Pd3CuSn2 (P4/mmm)

This crystal was built from Pd3CuIn2 (P4/mmm) by replacing In by Sn.

How was it computed?
We optimised the atoms and lattice with plane-wave r2SCAN in our DFT code, keeping the symmetry. For comparison we relaxed it with the hybrid HSE06 (our DFT code).

Computing times, on virtual CPUs of a shared AMD EPYC server
Method | k-points | One run
r2SCAN (our DFT code) | 12×12×4 | 53 s on 1 CPU
LAK (VASP) | 12×12×4 | not given
r2SCAN-L (VASP) | 12×12×4 | not given
HSE06 (our DFT code) | 10×10×3 | 43 s on 4 CPUs
HSE12s (our DFT code) | 10×10×3 | 41 s on 4 CPUs
One run is the wall time to compute the 6-atom cell from scratch, at fixed geometry with those k-points, plus any analysis of its bands, orbitals and charges, which differs between methods.

The plasma energy is the unscreened one, from the bands' slopes on the Fermi surface, which was sampled on a fine grid of its own, and not on the k-mesh. It is not the plasmon's energy, which is shifted by transitions between bands. Among metals that have been measured, Drude fits to optical data mostly come within 10% of such values for simple and noble metals. They are up to about 40% lower for transition metals and their compounds, and lower still for strongly correlated ones. The mean over directions is a root mean square. The product ρλ of resistivity and mean free path follows from the Fermi surface alone, which was sampled on a fine grid of its own, and not on the k-mesh. It assumes one mean free path λ for all electrons, and gives neither ρ nor λ by itself. The smaller it is, the less resistivity a thin film's or wire's surfaces add. As a guide to real films it is rough: among metals that have been measured, fits to resistivity against thickness match it for some, and are larger for most, at times tenfold. The mean over directions is a harmonic one. HSE06 tends to make a metal's bands too wide and its moments too large, so a GGA is often nearer to measurement.

What does the calculation predict?
Property | r2SCAN | HSE06
Formation energy (eV/atom) | −0.287 | −0.473
Volume per atom (Å³) | 16.54 | 16.58
Drude plasma energy (mean over directions), in eV | 5.99 | n/a
Resistivity times mean free path, ρλ (mean over directions), in 10⁻¹⁶ Ω m² | 10.4 | n/a

It has no band gap in r2SCAN. It has none in HSE06 or HSE12s either.

What is known of its stability?
At 0 K, PBEsol in our DFT code finds an imaginary vibration in a supercell of 192 atoms, which may only come from too few k-points, though PBEsol in the program VASP finds no imaginary vibration at the zone centre.

Where are the atoms?
The crystal is tetragonal, P4/mmm (No. 123), with a = 3.320 Å, c = 9.003 Å. Its sites are Cu 1d (1/2, 1/2, 1/2); Pd 1a (0, 0, 0), 2g (0, 0, 0.346); Sn 2h (1/2, 1/2, 0.187).